Computed properties of TaNbMoPt (P4mm)

TaNbMoPt was derived from TaNbMoRu (P4mm; itself made from TaRu by substitution) by replacing Ru by Pt.

Structure relaxed by PBEsol in a DFT program. Relaxed separately: the machine-learned potential MACE-MPA-0.

Computing times, on virtual CPUs of a shared Intel Xeon (Granite Rapids) server
Method | k-points | One run
PBEsol | 11×11×6 | 34 s on 1 CPU
r2SCAN | 11×11×6 | 24 s on 1 CPU
MACE-MPA-0 | n/a | under 1 s on 1 CPU
One run is the wall time to compute the 4-atom cell from scratch, at fixed geometry with those k-points, plus any analysis of its bands, orbitals and charges, which differs between methods.

A machine-learned potential finds that this structure, once disturbed, distorts and gains at least 9 meV per atom. The plasma energy is the unscreened one, from the bands' slopes on the Fermi surface, which was sampled on a fine grid of its own, and not on the k-mesh. It is not the plasmon's energy, which is shifted by transitions between bands. Among metals that have been measured, Drude fits to optical data mostly come within 10% of such values for simple and noble metals. They are up to about 40% lower for transition metals and their compounds, and lower still for strongly correlated ones. The mean over directions is a root mean square. Spin-orbit coupling can matter with Pt and Ta: in tests on metals with 5d elements, it lowered the plasma energy by 5% typically and 17% at most. The product ρλ of resistivity and mean free path follows from the Fermi surface alone, which was sampled on a fine grid of its own, and not on the k-mesh. It assumes one mean free path λ for all electrons, and gives neither ρ nor λ by itself. The smaller it is, the less resistivity a thin film's or wire's surfaces add. As a guide to real films it is rough: among metals that have been measured, fits to resistivity against thickness match it for some, and are larger for most, at times tenfold. The mean over directions is a harmonic one. Spin-orbit coupling can matter with Pt and Ta: in tests on W and Pt, it raised ρλ by 10 to 25%.

data_TaNbMoPt
_symmetry_space_group_name_H-M 'P4mm'
_symmetry_Int_Tables_number 99
_cell_length_a 3.257
_cell_length_b 3.257
_cell_length_c 6.173
_cell_angle_alpha 90
_cell_angle_beta 90
_cell_angle_gamma 90
loop_
_atom_site_label
_atom_site_fract_x
_atom_site_fract_y
_atom_site_fract_z
Nb1 0.5 0.5 0.2408
Mo1 0 0 0.9996
Pt1 0 0 0.5027
Ta1 0.5 0.5 0.7568

Method | Formation energy (eV/atom) | Volume per atom (Å³) | Drude plasma energy (mean over directions), in eV | Resistivity times mean free path, ρλ (mean over directions), in 10⁻¹⁶ Ω m²
PBEsol | −0.339 | 16.37 | 5.31 | 8.11
MACE-MPA-0 | −0.342 | 16.82 | n/a | n/a

It has no band gap in PBEsol.

At 0 K, PBEsol finds no imaginary vibration at the zone centre, though MACE-MPA-0 finds it unstable, with imaginary vibration in a supercell of 16 atoms (down to 80i cm⁻¹).